Computed properties of Ag2ZnSnS4 (P-42m)

Ag2ZnSnS4 was built from Cu2ZnSnS4 (P-42c) by replacing Cu by Ag, then rearranging the Ag and Sn atoms into a pattern of space group P-42m.

Method
The geometry is from r2SCAN (VASP, 450 eV cutoff) under symmetry constraints. Values from PBEsol (VASP) and the machine-learned potential PET-OMat-S follow a separate relaxation.

Computing times, on virtual CPUs of a shared Intel Xeon server
Method | k-points | One run
r2SCAN (VASP) | 5×5×3 | not given
r2SCAN (GPAW) | 5×5×3 | 12 min on 8 CPUs
PBEsol (VASP) | 5×5×3 | not given
LAK (VASP) | 5×5×3 | not given
HSE06 (VASP) | 3×3×2 | not given
PET-OMat-S | n/a | under 1 s on 1 CPU
One run is the wall time to compute the 16-atom cell from scratch, at fixed geometry with those k-points, plus any analysis of its bands, orbitals and charges, which differs between methods.

A machine-learned potential finds that this structure, once disturbed, distorts and gains at least 19 meV per atom. The formation energy's elemental references include the S8 molecule. The density of states is a broadened average over interpolated bands, and can be 20% or more from the value at the Fermi level itself.

Structure
data_Ag2ZnSnS4
_symmetry_space_group_name_H-M 'P-42m'
_symmetry_Int_Tables_number 111
_cell_length_a 5.945
_cell_length_b 5.945
_cell_length_c 10.64
_cell_angle_alpha 90
_cell_angle_beta 90
_cell_angle_gamma 90
loop_
_atom_site_label
_atom_site_fract_x
_atom_site_fract_y
_atom_site_fract_z
S1 0.2549 0.2549 0.3689
S2 0.2685 0.7315 0.133
Ag1 0 0.5 0
Sn1 0 0.5 0.5
Ag2 0 0 0.2114
Zn1 0.5 0.5 0.2344

Properties
Method | Formation energy (eV/atom) | Volume per atom (Å³) | Density of states within 0.4 eV of E_F (states/eV per atom)
r2SCAN | −0.286 | 23.50 | 0.48
PBEsol | −0.211 | 22.83 | 0.49
PET-OMat-S | −0.230 | 24.20 | n/a

It has no band gap in r2SCAN, and the states at the Fermi level are mainly S p and Ag d.

Experiment
A sample of this composition has been made, with a cell that fits I-4 (Mangelis et al., 2019).

Stability
At 0 K, PET-OMat-S finds it unstable, with imaginary vibration at the zone centre (down to 242i cm⁻¹). In r2SCAN another ordering, of space group P-42c, lies 205 meV/atom lower.